Computed properties of ErYHgCd (F-43m)

The starting structure is that of Er2HgZn (Fm-3m), with Zn replaced by Cd and half of the Er replaced by Y in one ordered arrangement.

The geometry is from PBEsol (VASP, 500 eV cutoff) under symmetry constraints. Values from the machine-learned potential PET-OMat-S follow a separate relaxation.

Computing times, on virtual CPUs of a shared server
Method | k-points | One run
PBEsol (VASP) | 10×10×10 | 2.5 min on 6 CPUs
PET-OMat-S | n/a | under 1 s on 1 CPU
One run is the wall time to compute the 4-atom cell from scratch, at fixed geometry with those k-points, plus any analysis of its bands, orbitals and charges, which differs between methods.

The density of states is a broadened average over interpolated bands, and can be 20% or more from the value at the Fermi level itself. PBEsol: Without U the 4f levels lie too near the Fermi level. The Fermi velocity is from interpolated bands, which at times puts it 10 to 20% too low. The spins were started parallel, and another order may lie lower.

data_ErYHgCd
_symmetry_space_group_name_H-M 'F-43m'
_symmetry_Int_Tables_number 216
_cell_length_a 7.356
_cell_length_b 7.356
_cell_length_c 7.356
_cell_angle_alpha 90
_cell_angle_beta 90
_cell_angle_gamma 90
loop_
_atom_site_label
_atom_site_fract_x
_atom_site_fract_y
_atom_site_fract_z
Y1 0.25 0.25 0.75
Cd1 0 0 0
Er1 0.25 0.25 0.25
Hg1 0 0 0.5

Property | Method and value
Formation energy (eV/atom) | PBEsol gives −0.531, PET-OMat-S gives −0.413
Spin moment per atom (μB) | PBEsol gives 0.62
Volume per atom (Å³) | PBEsol gives 24.87, PET-OMat-S gives 25.73
Bulk modulus (GPa) | PET-OMat-S gives 59
Density of states at E_F (states/eV per atom) | PBEsol gives 1.81
Mean Fermi velocity (10⁵ m/s) | PBEsol gives 1.6

It has no band gap in PBEsol, and the states at the Fermi level are mainly Er f. All-electron PBEsol in the program FLEUR disagrees on the density of states at E_F, giving 4.60 states/eV per atom.

At 0 K, PET-OMat-S finds no imaginary vibration in a supercell of 32 atoms.